Relaxed structures: B6N5P

Hydrostatic pressure was applied to B6N5P. The atoms and the lattice relaxed at each pressure.

B6N5P (R32), unstable to distortion according to a learned potential, relaxed in rev-vdW-DF2 (Quantum ESPRESSO):
{"group": "R32", "cell": {"a": 4.573, "c": 20.469}, "sites": [["B", "9d", 0, 0.3827, 0], ["B", "9e", 0, 0.6666, 0.5], ["N", "6c", 0, 0, 0.3334], ["N", "9e", 0, 0.3331, 0.5], ["P", "3a", 0, 0, 0]]}

B6N5P (R32), at 1 GPa, relaxed in rev-vdW-DF2 (Quantum ESPRESSO):
{"group": "R32", "cell": {"a": 4.568, "c": 19.901}, "sites": [["B", "9d", 0, 0.3827, 0], ["B", "9e", 0, 0.6666, 0.5], ["N", "6c", 0, 0, 0.3334], ["N", "9e", 0, 0.333, 0.5], ["P", "3a", 0, 0, 0]]}

B6N5P (R32), at 2 GPa, relaxed in rev-vdW-DF2 (Quantum ESPRESSO):
{"group": "R32", "cell": {"a": 4.563, "c": 19.474}, "sites": [["B", "9d", 0, 0.3826, 0], ["B", "9e", 0, 0.6666, 0.5], ["N", "6c", 0, 0, 0.3334], ["N", "9e", 0, 0.333, 0.5], ["P", "3a", 0, 0, 0]]}

B6N5P (R32), at 4 GPa, relaxed in rev-vdW-DF2 (Quantum ESPRESSO):
{"group": "R32", "cell": {"a": 4.554, "c": 18.837}, "sites": [["B", "9d", 0, 0.3826, 0], ["B", "9e", 0, 0.6666, 0.5], ["N", "6c", 0, 0, 0.3334], ["N", "9e", 0, 0.3329, 0.5], ["P", "3a", 0, 0, 0]]}
